Relaxed structures: NaO

In NaO, every Na atom was replaced by Li or K. Each began in the structure of NaO, and the atoms and the lattice relaxed within its symmetry.

NaO (P-62m), relaxed in LAK (VASP):
{"group": "P-62m", "cell": {"a": 6.131, "c": 4.407}, "sites": [["Na", "3f", 0, 0.366, 0], ["Na", "3g", 0, 0.7003, 0.5], ["O", "2e", 0, 0, 0.1742], ["O", "4h", "1/3", "2/3", 0.3235]]}

KO (P-62m), relaxed in PBE (CP2K):
{"group": "P-62m", "cell": {"a": 7.162, "c": 5.152}, "sites": [["K", "3f", 0, 0.3647, 0], ["K", "3g", 0, 0.7031, 0.5], ["O", "2e", 0, 0, 0.1496], ["O", "4h", "1/3", "2/3", 0.349]]}
